Relaxed structures: Gd2C

A uniaxial stress strained Gd2C along [0001]. Positive strain is tensile. The atoms and the rest of the lattice relaxed, so that the only stress is the imposed one.

Gd2C (R-3m), -1% uniaxial strain along [0001], spin-polarized, relaxed in PBEsol:
{"group": "R-3m", "cell": {"a": 3.593, "c": 18.102}, "sites": [["C", "3a", 0, 0, 0], ["Gd", "6c", 0, 0, 0.2595]]}

Gd2C (R-3m), -1% uniaxial strain along [0001], spin-polarized, relaxed in r2SCAN:
{"group": "R-3m", "cell": {"a": 3.652, "c": 18.242}, "sites": [["C", "3a", 0, 0, 0], ["Gd", "6c", 0, 0, 0.26]]}

Gd2C (R-3m), -1% uniaxial strain along [0001], spin-polarized, relaxed in HSE06:
{"group": "R-3m", "cell": {"a": 3.658, "c": 18.456}, "sites": [["C", "3a", 0, 0, 0], ["Gd", "6c", 0, 0, 0.261]]}

Gd2C (R-3m), -2% uniaxial strain along [0001], spin-polarized, relaxed in PBEsol:
{"group": "R-3m", "cell": {"a": 3.598, "c": 17.919}, "sites": [["C", "3a", 0, 0, 0], ["Gd", "6c", 0, 0, 0.259]]}

Gd2C (R-3m), -2% uniaxial strain along [0001], spin-polarized, relaxed in r2SCAN:
{"group": "R-3m", "cell": {"a": 3.657, "c": 18.058}, "sites": [["C", "3a", 0, 0, 0], ["Gd", "6c", 0, 0, 0.2595]]}

Gd2C (R-3m), -2% uniaxial strain along [0001], spin-polarized, relaxed in HSE06:
{"group": "R-3m", "cell": {"a": 3.661, "c": 18.27}, "sites": [["C", "3a", 0, 0, 0], ["Gd", "6c", 0, 0, 0.2605]]}

Gd2C (R-3m), -3% uniaxial strain along [0001], spin-polarized, relaxed in PBEsol:
{"group": "R-3m", "cell": {"a": 3.603, "c": 17.737}, "sites": [["C", "3a", 0, 0, 0], ["Gd", "6c", 0, 0, 0.2585]]}

Gd2C (R-3m), -3% uniaxial strain along [0001], spin-polarized, relaxed in r2SCAN:
{"group": "R-3m", "cell": {"a": 3.668, "c": 17.874}, "sites": [["C", "3a", 0, 0, 0], ["Gd", "6c", 0, 0, 0.259]]}

Gd2C (R-3m), -3% uniaxial strain along [0001], spin-polarized, relaxed in HSE06:
{"group": "R-3m", "cell": {"a": 3.666, "c": 18.083}, "sites": [["C", "3a", 0, 0, 0], ["Gd", "6c", 0, 0, 0.26]]}

Gd2C (R-3m), -3% uniaxial strain along [0001], other dimensions held, spin-polarized, relaxed in PBEsol:
{"group": "R-3m", "cell": {"a": 3.589, "c": 17.737}, "sites": [["C", "3a", 0, 0, 0], ["Gd", "6c", 0, 0, 0.2584]]}

Gd2C (R-3m), -3% uniaxial strain along [0001], other dimensions held, spin-polarized, relaxed in r2SCAN:
{"group": "R-3m", "cell": {"a": 3.648, "c": 17.874}, "sites": [["C", "3a", 0, 0, 0], ["Gd", "6c", 0, 0, 0.2587]]}

Gd2C (R-3m), -3% uniaxial strain along [0001], other dimensions held, spin-polarized, relaxed in HSE06:
{"group": "R-3m", "cell": {"a": 3.654, "c": 18.083}, "sites": [["C", "3a", 0, 0, 0], ["Gd", "6c", 0, 0, 0.2599]]}
